Relaxed structures: MgSe

In MgSe, one Mg atom in 36 was replaced by Zr, Re or Ir. All runs used one cell of 72 atoms, in which the atoms and the lattice relaxed.

Zr substituting for Mg in MgSe (P63mc), 1 in 36, spin-polarized, relaxed in r2SCAN (our DFT code):
{"group": "P3m1", "cell": {"a": 12.701, "c": 13.624}, "sites": [["Mg", "1a", 0, 0, 0.5026], ["Mg", "1b", "1/3", "2/3", 0.5], ["Mg", "1b", "1/3", "2/3", 0.9997], ["Mg", "1c", "2/3", "1/3", 0.5004], ["Mg", "1c", "2/3", "1/3", 0.9994], ["Mg", "3d", 0.111, 0.5555, 0.7495], ["Mg", "3d", 0.1111, 0.2223, 0.2514], ["Mg", "3d", 0.1114, 0.5557, 0.2498], ["Mg", "3d", 0.1127, 0.2255, 0.7475], ["Mg", "3d", 0.4445, 0.2223, 0.75], ["Mg", "3d", 0.4448, 0.2224, 0.2499], ["Mg", "6e", 0.334, 0.0003, 0.4992], ["Mg", "6e", 0.3363, 0.0002, 0.0009], ["Se", "1a", 0, 0, 0.1935], ["Se", "1a", 0, 0, 0.6939], ["Se", "1b", "1/3", "2/3", 0.1892], ["Se", "1b", "1/3", "2/3", 0.6895], ["Se", "1c", "2/3", "1/3", 0.1889], ["Se", "1c", "2/3", "1/3", 0.69], ["Se", "3d", 0.111, 0.222, 0.4412], ["Se", "3d", 0.1115, 0.5558, 0.4392], ["Se", "3d", 0.1116, 0.5558, 0.9389], ["Se", "3d", 0.1175, 0.235, 0.9363], ["Se", "3d", 0.4442, 0.2221, 0.9398], ["Se", "3d", 0.4449, 0.2225, 0.4392], ["Se", "6e", 0, 0.3332, 0.1902], ["Se", "6e", 0.3348, 0.0009, 0.6884], ["Zr", "1a", 0, 0, 0.9931]]}

Zr substituting for Mg in MgSe (P63mc), 1 in 36, spin-polarized, relaxed in PBEsol (our DFT code):
{"group": "P3m1", "cell": {"a": 12.718, "c": 13.48}, "sites": [["Mg", "1a", 0, 0, 0.5113], ["Mg", "1b", "1/3", "2/3", 0.5011], ["Mg", "1b", "1/3", "2/3", 0.9988], ["Mg", "1c", "2/3", "1/3", 0.5016], ["Mg", "1c", "2/3", "1/3", 0.9976], ["Mg", "3d", 0.1078, 0.2155, 0.2466], ["Mg", "3d", 0.1102, 0.5551, 0.7485], ["Mg", "3d", 0.1123, 0.5562, 0.2506], ["Mg", "3d", 0.1147, 0.2295, 0.7488], ["Mg", "3d", 0.4437, 0.2218, 0.7489], ["Mg", "3d", 0.4458, 0.2229, 0.2504], ["Mg", "6e", 0.0003, 0.3326, 0.4967], ["Mg", "6e", 0.3387, 0.0019, 0.0036], ["Se", "1a", 0, 0, 0.1683], ["Se", "1a", 0, 0, 0.708], ["Se", "1b", "1/3", "2/3", 0.1895], ["Se", "1b", "1/3", "2/3", 0.6921], ["Se", "1c", "2/3", "1/3", 0.1887], ["Se", "1c", "2/3", "1/3", 0.6925], ["Se", "3d", 0.1085, 0.2171, 0.4397], ["Se", "3d", 0.111, 0.5555, 0.9399], ["Se", "3d", 0.112, 0.556, 0.4411], ["Se", "3d", 0.1189, 0.2378, 0.939], ["Se", "3d", 0.4436, 0.2218, 0.9404], ["Se", "3d", 0.4455, 0.2227, 0.4409], ["Se", "6e", 0.0001, 0.333, 0.1936], ["Se", "6e", 0.3346, 0.0009, 0.6879], ["Zr", "1a", 0, 0, 0.9658]]}

Zr substituting for Mg in MgSe (P63mc), 1 in 36, spin-polarized, relaxed in HSE06 (VASP):
{"group": "P3m1", "cell": {"a": 12.697, "c": 13.611}, "sites": [["Mg", "1a", 0, 0, 0.5024], ["Mg", "1b", "1/3", "2/3", 0.4998], ["Mg", "1b", "1/3", "2/3", 0.9997], ["Mg", "1c", "2/3", "1/3", 0.5002], ["Mg", "1c", "2/3", "1/3", 0.9993], ["Mg", "3d", 0.111, 0.5555, 0.7494], ["Mg", "3d", 0.1112, 0.2224, 0.2516], ["Mg", "3d", 0.1113, 0.5557, 0.2497], ["Mg", "3d", 0.1127, 0.2254, 0.7475], ["Mg", "3d", 0.4446, 0.2223, 0.75], ["Mg", "3d", 0.4448, 0.2224, 0.2498], ["Mg", "6e", 0.3341, 0.0004, 0.4992], ["Mg", "6e", 0.3361, 0.0001, 0.0007], ["Se", "1a", 0, 0, 0.1943], ["Se", "1a", 0, 0, 0.6937], ["Se", "1b", "1/3", "2/3", 0.1892], ["Se", "1b", "1/3", "2/3", 0.6894], ["Se", "1c", "2/3", "1/3", 0.189], ["Se", "1c", "2/3", "1/3", 0.69], ["Se", "3d", 0.111, 0.2221, 0.4414], ["Se", "3d", 0.1115, 0.5557, 0.4391], ["Se", "3d", 0.1117, 0.5558, 0.9389], ["Se", "3d", 0.1173, 0.2345, 0.9363], ["Se", "3d", 0.4442, 0.2221, 0.9398], ["Se", "3d", 0.4449, 0.2225, 0.4392], ["Se", "6e", 0, 0.3332, 0.1902], ["Se", "6e", 0.3348, 0.0009, 0.6885], ["Zr", "1a", 0, 0, 0.9939]]}

Zr substituting for Mg in MgSe (P63mc), 1 in 36, spin-polarized, relaxed in r2SCAN0 (VASP):
{"group": "P3m1", "cell": {"a": 12.621, "c": 13.572}, "sites": [["Mg", "1a", 0, 0, 0.5021], ["Mg", "1b", "1/3", "2/3", 0.5], ["Mg", "1b", "1/3", "2/3", 0], ["Mg", "1c", "2/3", "1/3", 0.5004], ["Mg", "1c", "2/3", "1/3", 0.9997], ["Mg", "3d", 0.1111, 0.5555, 0.7497], ["Mg", "3d", 0.1113, 0.5556, 0.2499], ["Mg", "3d", 0.1114, 0.2227, 0.2518], ["Mg", "3d", 0.1128, 0.2255, 0.7472], ["Mg", "3d", 0.4446, 0.2223, 0.7502], ["Mg", "3d", 0.4447, 0.2224, 0.25], ["Mg", "6e", 0.3341, 0.0004, 0.4995], ["Mg", "6e", 0.3362, 0.0001, 0.0008], ["Se", "1a", 0, 0, 0.1954], ["Se", "1a", 0, 0, 0.6932], ["Se", "1b", "1/3", "2/3", 0.1892], ["Se", "1b", "1/3", "2/3", 0.6893], ["Se", "1c", "2/3", "1/3", 0.189], ["Se", "1c", "2/3", "1/3", 0.6898], ["Se", "3d", 0.1111, 0.2223, 0.4413], ["Se", "3d", 0.1115, 0.5557, 0.439], ["Se", "3d", 0.1117, 0.5559, 0.9388], ["Se", "3d", 0.118, 0.236, 0.9356], ["Se", "3d", 0.4443, 0.2221, 0.9397], ["Se", "3d", 0.4449, 0.2225, 0.4391], ["Se", "6e", 0, 0.3332, 0.1899], ["Se", "6e", 0.3349, 0.001, 0.6883], ["Zr", "1a", 0, 0, 0.9941]]}

Re substituting for Mg in MgSe (P63mc), 1 in 36, spin-polarized, relaxed in r2SCAN (our DFT code) (doubtful: the run may have ended in a false, metastable or unconverged electronic or spin state):
{"group": "P3m1", "cell": {"a": 12.668, "c": 13.586}, "sites": [["Mg", "1a", 0, 0, 0.5014], ["Mg", "1b", "1/3", "2/3", 0.5005], ["Mg", "1b", "1/3", "2/3", 0.9997], ["Mg", "1c", "2/3", "1/3", 0.5003], ["Mg", "1c", "2/3", "1/3", 0.9996], ["Mg", "3d", 0.1102, 0.2205, 0.2458], ["Mg", "3d", 0.1108, 0.5554, 0.7498], ["Mg", "3d", 0.1112, 0.2224, 0.7518], ["Mg", "3d", 0.1116, 0.5558, 0.2506], ["Mg", "3d", 0.4441, 0.222, 0.7494], ["Mg", "3d", 0.4448, 0.2224, 0.2506], ["Mg", "6e", 0.0005, 0.3326, 0.4992], ["Mg", "6e", 0.3342, 0.0013, 0.0011], ["Re", "1a", 0, 0, 0.9927], ["Se", "1a", 0, 0, 0.1758], ["Se", "1a", 0, 0, 0.6917], ["Se", "1b", "1/3", "2/3", 0.1895], ["Se", "1b", "1/3", "2/3", 0.6901], ["Se", "1c", "2/3", "1/3", 0.1895], ["Se", "1c", "2/3", "1/3", 0.6898], ["Se", "3d", 0.1092, 0.2184, 0.9432], ["Se", "3d", 0.1101, 0.2203, 0.4367], ["Se", "3d", 0.1109, 0.5554, 0.9395], ["Se", "3d", 0.1111, 0.5556, 0.4402], ["Se", "3d", 0.4444, 0.2222, 0.4402], ["Se", "3d", 0.4446, 0.2223, 0.939], ["Se", "6e", 0.0005, 0.333, 0.6894], ["Se", "6e", 0.3341, 0.0004, 0.1903]]}

Re substituting for Mg in MgSe (P63mc), 1 in 36, spin-polarized, relaxed in PBEsol (our DFT code) (doubtful):
{"group": "P3m1", "cell": {"a": 12.652, "c": 13.579}, "sites": [["Mg", "1a", 0, 0, 0.4979], ["Mg", "1b", "1/3", "2/3", 0.4998], ["Mg", "1b", "1/3", "2/3", 0.9996], ["Mg", "1c", "2/3", "1/3", 0.4995], ["Mg", "1c", "2/3", "1/3", 0.9998], ["Mg", "3d", 0.1105, 0.221, 0.7489], ["Mg", "3d", 0.1112, 0.5556, 0.2495], ["Mg", "3d", 0.1113, 0.5556, 0.7503], ["Mg", "3d", 0.1119, 0.2239, 0.2497], ["Mg", "3d", 0.4443, 0.2222, 0.2498], ["Mg", "3d", 0.4445, 0.2222, 0.7494], ["Mg", "6e", 0, 0.3335, 0.4999], ["Mg", "6e", 0.3329, 0.0007, 0.9997], ["Re", "1a", 0, 0, 0.004], ["Se", "1a", 0, 0, 0.191], ["Se", "1a", 0, 0, 0.6873], ["Se", "1b", "1/3", "2/3", 0.1894], ["Se", "1b", "1/3", "2/3", 0.6896], ["Se", "1c", "2/3", "1/3", 0.1896], ["Se", "1c", "2/3", "1/3", 0.6892], ["Se", "3d", 0.1095, 0.219, 0.9395], ["Se", "3d", 0.1107, 0.5554, 0.94], ["Se", "3d", 0.1111, 0.5556, 0.4393], ["Se", "3d", 0.1114, 0.2228, 0.4393], ["Se", "3d", 0.4443, 0.2222, 0.4395], ["Se", "3d", 0.4447, 0.2223, 0.9391], ["Se", "6e", 0.0002, 0.3334, 0.6897], ["Se", "6e", 0.3335, 0.0001, 0.1892]]}

Ir substituting for Mg in MgSe (P63mc), 1 in 36, spin-polarized, relaxed in r2SCAN (our DFT code):
{"group": "P3m1", "cell": {"a": 12.654, "c": 13.627}, "sites": [["Ir", "1a", 0, 0, 0.0015], ["Mg", "1a", 0, 0, 0.4984], ["Mg", "1b", "1/3", "2/3", 0.5002], ["Mg", "1b", "1/3", "2/3", 0.9999], ["Mg", "1c", "2/3", "1/3", 0.0002], ["Mg", "1c", "2/3", "1/3", 0.5], ["Mg", "3d", 0.1102, 0.2204, 0.7503], ["Mg", "3d", 0.1111, 0.5555, 0.7503], ["Mg", "3d", 0.1112, 0.5556, 0.2501], ["Mg", "3d", 0.1113, 0.2226, 0.2484], ["Mg", "3d", 0.4443, 0.2221, 0.7497], ["Mg", "3d", 0.4444, 0.2222, 0.2503], ["Mg", "6e", 0.0002, 0.3331, 0.5001], ["Mg", "6e", 0.3328, 0.0008, 0.0002], ["Se", "1a", 0, 0, 0.1866], ["Se", "1a", 0, 0, 0.6872], ["Se", "1b", "1/3", "2/3", 0.1893], ["Se", "1b", "1/3", "2/3", 0.6895], ["Se", "1c", "2/3", "1/3", 0.1895], ["Se", "1c", "2/3", "1/3", 0.6892], ["Se", "3d", 0.1086, 0.2172, 0.9405], ["Se", "3d", 0.1107, 0.5554, 0.9396], ["Se", "3d", 0.1111, 0.5555, 0.4395], ["Se", "3d", 0.1111, 0.2222, 0.4379], ["Se", "3d", 0.4443, 0.2222, 0.4396], ["Se", "3d", 0.4448, 0.2224, 0.9389], ["Se", "6e", 0.0004, 0.3331, 0.6895], ["Se", "6e", 0.3337, 0.0002, 0.1892]]}

Ir substituting for Mg in MgSe (P63mc), 1 in 36, spin-polarized, relaxed in PBEsol (our DFT code):
{"group": "P3m1", "cell": {"a": 12.642, "c": 13.564}, "sites": [["Ir", "1a", 0, 0, 0.0019], ["Mg", "1a", 0, 0, 0.4976], ["Mg", "1b", "1/3", "2/3", 0.5], ["Mg", "1b", "1/3", "2/3", 0.9997], ["Mg", "1c", "2/3", "1/3", 0.0002], ["Mg", "1c", "2/3", "1/3", 0.4996], ["Mg", "3d", 0.1099, 0.2198, 0.7506], ["Mg", "3d", 0.1111, 0.5556, 0.7502], ["Mg", "3d", 0.1112, 0.2224, 0.2476], ["Mg", "3d", 0.1112, 0.5556, 0.2499], ["Mg", "3d", 0.4443, 0.2221, 0.2501], ["Mg", "3d", 0.4443, 0.2221, 0.7493], ["Mg", "6e", 0.0003, 0.333, 0.4999], ["Mg", "6e", 0.3322, 0.0008, 0.9998], ["Se", "1a", 0, 0, 0.1845], ["Se", "1a", 0, 0, 0.6867], ["Se", "1b", "1/3", "2/3", 0.1896], ["Se", "1b", "1/3", "2/3", 0.6898], ["Se", "1c", "2/3", "1/3", 0.19], ["Se", "1c", "2/3", "1/3", 0.6893], ["Se", "3d", 0.1068, 0.2136, 0.9417], ["Se", "3d", 0.1106, 0.5553, 0.94], ["Se", "3d", 0.111, 0.5555, 0.4399], ["Se", "3d", 0.1111, 0.2222, 0.4377], ["Se", "3d", 0.4442, 0.2221, 0.44], ["Se", "3d", 0.4449, 0.2224, 0.939], ["Se", "6e", 0.0006, 0.3331, 0.6901], ["Se", "6e", 0.3338, 0.0002, 0.1893]]}

Ir substituting for Mg in MgSe (P63mc), 1 in 36, spin-polarized, relaxed in HSE06 (VASP):
{"group": "P3m1", "cell": {"a": 12.651, "c": 13.613}, "sites": [["Ir", "1a", 0, 0, 0.0014], ["Mg", "1a", 0, 0, 0.4985], ["Mg", "1b", "1/3", "2/3", 0.5001], ["Mg", "1b", "1/3", "2/3", 0.9999], ["Mg", "1c", "2/3", "1/3", 0.0002], ["Mg", "1c", "2/3", "1/3", 0.4999], ["Mg", "3d", 0.1103, 0.2206, 0.7501], ["Mg", "3d", 0.1111, 0.5555, 0.7502], ["Mg", "3d", 0.1112, 0.5556, 0.2501], ["Mg", "3d", 0.1113, 0.2226, 0.2486], ["Mg", "3d", 0.4443, 0.2222, 0.7496], ["Mg", "3d", 0.4444, 0.2222, 0.2502], ["Mg", "6e", 0.0002, 0.3332, 0.5], ["Mg", "6e", 0.3328, 0.0008, 0.0001], ["Se", "1a", 0, 0, 0.1869], ["Se", "1a", 0, 0, 0.6873], ["Se", "1b", "1/3", "2/3", 0.1893], ["Se", "1b", "1/3", "2/3", 0.6896], ["Se", "1c", "2/3", "1/3", 0.1896], ["Se", "1c", "2/3", "1/3", 0.6892], ["Se", "3d", 0.1088, 0.2175, 0.9404], ["Se", "3d", 0.1108, 0.5554, 0.9396], ["Se", "3d", 0.1111, 0.5555, 0.4395], ["Se", "3d", 0.1111, 0.2222, 0.4382], ["Se", "3d", 0.4443, 0.2222, 0.4396], ["Se", "3d", 0.4448, 0.2224, 0.939], ["Se", "6e", 0.0004, 0.3332, 0.6896], ["Se", "6e", 0.3337, 0.0002, 0.1893]]}

Ir substituting for Mg in MgSe (P63mc), 1 in 36, spin-polarized, relaxed in r2SCAN0 (VASP):
{"group": "P3m1", "cell": {"a": 12.574, "c": 13.572}, "sites": [["Ir", "1a", 0, 0, 0.0013], ["Mg", "1a", 0, 0, 0.4993], ["Mg", "1b", "1/3", "2/3", 0], ["Mg", "1b", "1/3", "2/3", 0.5003], ["Mg", "1c", "2/3", "1/3", 0.0002], ["Mg", "1c", "2/3", "1/3", 0.5001], ["Mg", "3d", 0.1105, 0.2209, 0.7502], ["Mg", "3d", 0.1111, 0.5555, 0.7503], ["Mg", "3d", 0.1112, 0.5556, 0.2502], ["Mg", "3d", 0.1113, 0.2226, 0.2491], ["Mg", "3d", 0.4443, 0.2222, 0.7499], ["Mg", "3d", 0.4444, 0.2222, 0.2503], ["Mg", "6e", 0.0002, 0.3332, 0.5001], ["Mg", "6e", 0.333, 0.0007, 0.0003], ["Se", "1a", 0, 0, 0.1876], ["Se", "1a", 0, 0, 0.6878], ["Se", "1b", "1/3", "2/3", 0.1891], ["Se", "1b", "1/3", "2/3", 0.6893], ["Se", "1c", "2/3", "1/3", 0.1892], ["Se", "1c", "2/3", "1/3", 0.6891], ["Se", "3d", 0.1094, 0.2188, 0.9399], ["Se", "3d", 0.1108, 0.5554, 0.9393], ["Se", "3d", 0.1111, 0.2221, 0.4383], ["Se", "3d", 0.1111, 0.5556, 0.4393], ["Se", "3d", 0.4444, 0.2222, 0.4393], ["Se", "3d", 0.4447, 0.2224, 0.9388], ["Se", "6e", 0.0003, 0.3332, 0.6893], ["Se", "6e", 0.3336, 0.0002, 0.1891]]}
